Crystal record: PbMgSeTe (P4mm)

PbMgSeTe was built from PbSnSeTe (P4mm; itself made from PbSnTe2 by substitution) by replacing Sn by Mg.

r2SCAN: meta-GGA DFT (VASP), gave the structure
PBEsol: plane-wave DFT (VASP), relaxed for itself
PET-OMat-S: machine-learned potential, relaxed for itself
TASK: meta-GGA DFT (VASP), at the r2SCAN geometry

Computing times, on virtual CPUs of a shared AMD EPYC server
Method | k-points | One run
r2SCAN (VASP) | 8×8×3 | not given
r2SCAN (GPAW) | 8×8×3 | 3.2 min on 8 CPUs
PBEsol (VASP) | 8×8×3 | not given
rSCAN (VASP) | 8×8×3 | not given
TASK (VASP) | 8×8×3 | not given
HSE06 (VASP) | 5×5×2 | not given
PET-OMat-S | n/a | under 1 s on 1 CPU
One run is the wall time to compute the 8-atom cell from scratch, at fixed geometry with those k-points, plus any analysis of its bands, orbitals and charges, which differs between methods.

A machine-learned potential finds that this structure, once disturbed, distorts and gains at least 32 meV per atom. Spin-orbit coupling is left out of the properties listed below, though the crystal holds Pb and Te. TASK is a meta-GGA for band gaps, whose exchange depends strongly on the kinetic energy density, with LDA correlation.

Tetragonal, P4mm (No. 99), with a = 4.321 Å, c = 12.382 Å
Se 1a (0, 0, 0.7578), 1b (1/2, 1/2, 0.9919)
Mg 1b (1/2, 1/2, 0.7605), 1b (1/2, 1/2, 0.2113)
Te 1a (0, 0, 0.2506), 1b (1/2, 1/2, 0.5292)
Pb 1a (0, 0, 0.9875), 1a (0, 0, 0.5111)

Property | r2SCAN | PBEsol | PET-OMat-S | TASK
Band gap (eV) | 0.00 | 0.00 | n/a | 0.97
Formation energy (eV/atom) | −0.779 | −0.639 | −0.647 | n/a
Volume per atom (Å³) | 28.90 | 27.70 | 29.64 | n/a
Harmonic-mean hole mass (m_e) | n/a | n/a | n/a | 0.18
Highest TO phonon at Γ (cm⁻¹) | n/a | 199 | 234 | n/a

It has no band gap in r2SCAN.

At 0 K, PBEsol finds it unstable, with imaginary vibration at the zone centre (down to 85i cm⁻¹).